Crystal record: BaAlCuS3 (Cmcm)

BaAlCuS3 was derived from BaYCuS3 (Cmcm) by replacing Y by Al.

We optimised the atoms and lattice with plane-wave r2SCAN in VASP, keeping the symmetry. We then ran the hybrid HSE06 (VASP) on the result. For comparison we relaxed it with PBEsol (VASP) and the machine-learned potential MACE-MPA-0.

Computing times, on virtual CPUs of a shared AMD EPYC server
Method | k-points | One run
r2SCAN (VASP) | 7×7×3 | 2.8 min on 16 CPUs
PBEsol (VASP) | 7×7×3 | 3.6 min on 2 CPUs
mBEEF (VASP) | 7×7×3 | 19 min on 2 CPUs
HSE06 (VASP) | 4×4×2 | 11 min on 16 CPUs
MACE-MPA-0 | n/a | under 1 s on 1 CPU
One run is the wall time to compute the 12-atom cell from scratch, at fixed geometry with those k-points, plus any analysis of its bands, orbitals and charges, which differs between methods.

The formation energy's elemental references include the S8 molecule.

data_BaAlCuS3
_symmetry_space_group_name_H-M 'Cmcm'
_symmetry_Int_Tables_number 63
_cell_length_a 3.765
_cell_length_b 13.239
_cell_length_c 9.681
_cell_angle_alpha 90
_cell_angle_beta 90
_cell_angle_gamma 90
loop_
_atom_site_label
_atom_site_fract_x
_atom_site_fract_y
_atom_site_fract_z
S1 0 0.0592 0.25
S2 0 0.3799 0.0425
Cu1 0 0.4606 0.25
Al1 0 0 0
Ba1 0 0.7459 0.25

Al has 6 S at 2.50 to 2.54 Å.

At 0 K, MACE-MPA-0 finds it unstable, with imaginary vibration at the zone centre (down to 42i cm⁻¹).

Property | Method and value
Band gap (eV) | r2SCAN gives 1.10, HSE06 gives 1.74, PBEsol gives 0.76
Formation energy (eV/atom) | r2SCAN gives −1.347, PBEsol gives −1.220, MACE-MPA-0 gives −1.127
Volume per atom (Å³) | r2SCAN gives 20.10, PBEsol gives 19.46, MACE-MPA-0 gives 20.70
Bulk modulus (GPa) | MACE-MPA-0 gives 56
Harmonic-mean electron mass (m_e) | PBEsol gives 0.304

In r2SCAN the gap is direct; the valence edge is mainly Cu d and S p.